Tetragonal In4Sb3Se from first principles

The starting structure is a calculated one from the Alexandria database (agm002185684).

Our DFT code relaxed the cell in r2SCAN, with our DFT code's soft PAW datasets, plane waves to 500 eV, Gaussian smearing of 0.1 eV. A copy was also relaxed with PBEsol (our DFT code), the machine-learned potential SevenNet-0 and GAM (VASP).

Computing times, on virtual CPUs of a shared AMD EPYC server
Method | k-points | One run
r2SCAN (our DFT code) | 8×8×8 | 2.7 min on 1 CPU
PBEsol (our DFT code) | 8×8×8 | 1.8 min on 1 CPU
GAM (VASP) | 8×8×8 | not given
r2SCAN+SOC (our DFT code) | 8×8×8 | 2 min on 4 CPUs
HSE06 (our DFT code) | 7×7×7 | 55 s on 16 CPUs
SevenNet-0 | n/a | under 1 s on 1 CPU
One run is the wall time to compute the 8-atom cell from scratch, at fixed geometry with those k-points, plus any analysis of its bands, orbitals and charges, which differs between methods.

GAM is a nonseparable gradient functional of the Minnesota family, made for molecules, including those with transition metals. The density of states is a broadened average over interpolated bands, and can be 20% or more from the value at the Fermi level itself.

The crystal is tetragonal (I-42m). Its primitive cell in POSCAR format:
In4Sb3Se
1.0
-3.2845 3.2845 6.5058
3.2845 -3.2845 6.5058
3.2845 3.2845 -6.5058
Se In Sb
1 4 3
Direct
0.5 0.5 0
0.1316 0.6224 0
0.3776 0.3776 0.5091
0.6224 0.1316 0
0.8684 0.8684 0.4909
0 0 0
0.25 0.75 0.5
0.75 0.25 0.5

Property | r2SCAN | PBEsol | SevenNet-0 | GAM
Formation energy (eV/atom) | −0.253 | −0.097 | −0.202 | −0.092
Volume per atom (Å³) | 35.09 | 34.42 | 36.15 | 38.61
Bulk modulus (GPa) | n/a | 39 | 33 | n/a
Density of states within 0.4 eV of E_F (states/eV per atom) | 0.29 | 0.30 | n/a | 0.30
Shear modulus (GPa) | n/a | 11 | 8 | n/a
Debye temperature from elasticity (K) | n/a | 144 | 129 | n/a

It has no band gap in r2SCAN. It has none in HSE06 either.

At 0 K, r2SCAN finds no imaginary vibration at the zone centre.